Relaxed structures: Sc6RhAs2

In Sc6RhAs2, one Sc atom in 18 (12-fold site) was replaced by Ti or Er. All runs used one cell of 27 atoms, in which the atoms and the lattice relaxed.

Sc6RhAs2 (P31m), relaxed in r2SCAN:
{"group": "P31m", "cell": {"a": 7.384, "c": 3.839}, "sites": [["As", "2b", "1/3", "2/3", 0.5001], ["Rh", "1a", 0, 0, 0], ["Sc", "3c", 0, 0.2513, 0.4999], ["Sc", "3c", 0, 0.5981, 0]]}

Sc6RhAs2 (started in P31m), relaxed in PBEsol:
{"group": "P-62m", "cell": {"a": 7.323, "c": 3.777}, "sites": [["As", "2c", "1/3", "2/3", 0], ["Rh", "1b", 0, 0, 0.5], ["Sc", "3f", 0, 0.7486, 0], ["Sc", "3g", 0, 0.4047, 0.5]]}

Sc6RhAs2 (P31m), relaxed in HISS:
{"group": "P31m", "cell": {"a": 7.386, "c": 3.845}, "sites": [["As", "2b", "1/3", "2/3", 0.5001], ["Rh", "1a", 0, 0, 0.9999], ["Sc", "3c", 0, 0.253, 0.5], ["Sc", "3c", 0, 0.6046, 0]]}

Sc6RhAs2 (P31m), relaxed in HSE06:
{"group": "P31m", "cell": {"a": 7.394, "c": 3.842}, "sites": [["As", "2b", "1/3", "2/3", 0.5002], ["Rh", "1a", 0, 0, 0.9999], ["Sc", "3c", 0, 0.2526, 0.5], ["Sc", "3c", 0, 0.6036, 0.9999]]}

Ti substituting for Sc (12-fold site) in Sc6RhAs2 (P31m), 1 in 18, relaxed in r2SCAN:
27
Lattice="7.3398 0 3.8396 -3.6725 6.3588 3.8445 -3.6725 -6.3588 3.8445" pbc="T T T"
Sc -1.913 0 2.076
Sc 3.09 0 3.698
Rh 0.173 0 3.785
Rh 6.886 0 3.825
Sc -1.459 -2.538 3.885
Sc -1.459 2.538 3.885
Sc -2.755 -4.786 5.666
As 0.041 -4.258 5.709
Sc 0.917 -1.585 5.734
Sc 0.917 1.585 5.734
As 0.041 4.258 5.709
Sc -2.755 4.786 5.666
As -3.675 -2.128 5.782
As 3.66 -2.141 5.798
Sc -1.802 0 5.819
As -3.675 2.128 5.782
As 3.66 2.141 5.798
Sc 2.127 -3.814 7.669
Sc -1.477 -2.583 7.668
Sc -4.281 0 7.71
Sc -1.477 2.583 7.668
Sc 2.127 3.814 7.669
Rh 0.087 0 7.751
Sc 2.909 0 7.797
Ti -1.787 0 9.41
Sc 0.903 -1.575 9.734
Sc 0.903 1.575 9.734

Ti substituting for Sc (12-fold site) in Sc6RhAs2 (P31m), 1 in 18, relaxed in PBEsol:
27
Lattice="7.2778 0 3.7776 -3.6387 6.3127 3.7772 -3.6387 -6.3127 3.7772" pbc="T T T"
Sc -1.872 0 2.048
Rh 0.155 0 3.746
Sc 3.075 0 3.684
Sc -1.444 -2.545 3.8
Rh 6.89 0 3.751
Sc -1.444 2.545 3.8
Sc -2.724 -4.747 5.575
As 0.038 -4.232 5.614
As 0.038 4.232 5.614
Sc -2.724 4.747 5.575
As -3.637 -2.112 5.669
As 3.638 -2.123 5.711
Sc 0.92 -1.581 5.656
Sc -1.792 0 5.691
Sc 0.92 1.581 5.656
As -3.637 2.112 5.669
As 3.638 2.123 5.711
Sc 2.108 -3.787 7.544
Sc -1.466 -2.581 7.549
Sc -1.466 2.581 7.549
Sc 2.108 3.787 7.544
Sc -4.237 0 7.559
Rh 0.035 0 7.608
Sc 2.902 0 7.638
Ti -1.811 0 9.26
Sc 0.899 -1.567 9.548
Sc 0.899 1.567 9.548

Ti substituting for Sc (12-fold site) in Sc6RhAs2 (P31m), 1 in 18, relaxed in HISS:
27
Lattice="7.384 0 3.8663 -3.6907 6.3182 3.8639 -3.6907 -6.3182 3.8639" pbc="T T T"
Sc 3.085 0 3.556
Rh 0.021 0 3.799
Sc -1.449 -2.457 3.948
Rh 6.914 0 3.867
Sc -1.449 2.457 3.948
Sc -2.748 -4.771 5.681
As 0.076 -4.204 5.742
As 0.076 4.204 5.742
Sc -2.748 4.771 5.681
As -3.715 -2.101 5.833
As 3.654 -2.093 5.812
Sc 0.893 -1.549 5.755
Sc 0.893 1.549 5.755
As -3.715 2.101 5.833
As 3.654 2.093 5.812
Sc -1.846 0 5.866
Sc 5.434 0 5.872
Sc 2.148 -3.783 7.689
Sc -1.472 -2.527 7.709
Sc -1.472 2.527 7.709
Sc 2.148 3.783 7.689
Sc 2.952 0 7.825
Sc -4.307 0 7.898
Rh 0.29 0 7.87
Ti -1.714 0 9.464
Sc 0.909 -1.596 9.812
Sc 0.909 1.596 9.812

Ti substituting for Sc (12-fold site) in Sc6RhAs2 (P31m), 1 in 18, relaxed in HSE06:
27
Lattice="7.3316 0 3.8601 -3.6643 6.3754 3.8573 -3.6643 -6.3754 3.8573" pbc="T T T"
Sc 0.917 -1.536 1.889
Sc 0.917 1.536 1.889
Sc 3.094 0 3.58
Rh -0.295 0 3.842
Rh 6.899 0 3.828
Sc -1.459 -2.508 3.916
Sc -1.459 2.508 3.916
As 0.063 -4.215 5.746
Sc 0.934 -1.535 5.694
Sc 0.934 1.535 5.694
As 0.063 4.215 5.746
As -3.651 -2.17 5.841
As 3.658 -2.171 5.77
Sc 5.36 0 5.777
As -3.651 2.17 5.841
As 3.658 2.171 5.77
Sc -1.845 0 5.964
Sc 2.173 -3.798 7.659
Sc -1.436 -2.557 7.736
Sc -1.436 2.557 7.736
Sc 2.173 3.798 7.659
Rh 0.246 0 7.795
Sc 2.974 0 7.8
Sc -4.303 0 7.9
Ti -1.71 0 9.43
Sc 0.945 -1.57 9.779
Sc 0.945 1.57 9.779
